Crystal record: Ta5Ru (Cmmm)

This crystal was derived from Nb5Ru (Cmmm) by replacing Nb by Ta.

How was it computed?
Our DFT code relaxed the cell in r2SCAN, with our DFT code's soft PAW datasets, plane waves to 500 eV, Gaussian smearing of 0.1 eV. A copy was also relaxed with the hybrid HSE06 (our DFT code), PBEsol (our DFT code) and the machine-learned potential PET-OMat-S.

Computing times, on virtual CPUs of a shared AMD EPYC server
Method | k-points | One run
r2SCAN (our DFT code) | 9×9×13 | 99 s on 1 CPU
r2SCAN (VASP) | 9×9×13 | not given
PBEsol (our DFT code) | 9×9×13 | 56 s on 1 CPU
r2SCAN+SOC (our DFT code) | 9×9×13 | 2.2 min on 2 CPUs
HSE06 (our DFT code) | 7×7×11 | 94 s on 8 CPUs
HISS (our DFT code) | 7×7×11 | 58 s on 8 CPUs
PET-OMat-S | n/a | under 1 s on 1 CPU
One run is the wall time to compute the 6-atom cell from scratch, at fixed geometry with those k-points, plus any analysis of its bands, orbitals and charges, which differs between methods.

HSE06 tends to make a metal's bands too wide and its moments too large, so a GGA is often nearer to measurement. The density of states is a broadened average over interpolated bands, and can be 20% or more from the value at the Fermi level itself.

What does the calculation predict?
Formation energy (eV/atom): r2SCAN gives −0.197, HSE06 gives −0.246, PBEsol gives −0.174, PET-OMat-S gives −0.177
Volume per atom (Å³): r2SCAN gives 17.13, HSE06 gives 17.11, PBEsol gives 16.81, PET-OMat-S gives 17.40
Bulk modulus (GPa): PBEsol gives 230, PET-OMat-S gives 209
Density of states at E_F (states/eV per atom): r2SCAN gives 0.77, HSE06 gives 0.68, PBEsol gives 0.78
Shear modulus (GPa): PBEsol gives 76, PET-OMat-S gives 60
Debye temperature from elasticity (K): PBEsol gives 280, PET-OMat-S gives 251
Highest phonon at Γ (cm⁻¹): r2SCAN gives 200, HSE06 gives 204, PBEsol gives 201, PET-OMat-S gives 190

It has no band gap in r2SCAN, and the states at the Fermi level are mainly Ta d. It has none in HSE06 or HISS either.

What is known of its stability?
At 0 K, r2SCAN finds no imaginary vibration at the zone centre.

Where are the atoms?
The crystal is orthorhombic (Cmmm). Its primitive cell in POSCAR format:
Ta5Ru
1.0
2.3244 -6.8746 0
2.3244 6.8746 0
0 0 3.2151
Ta Ru
5 1
Direct
0 0 0
0.6616 0.3384 0
0.3384 0.6616 0
0.8328 0.1672 0.5
0.1672 0.8328 0.5
0.5 0.5 0.5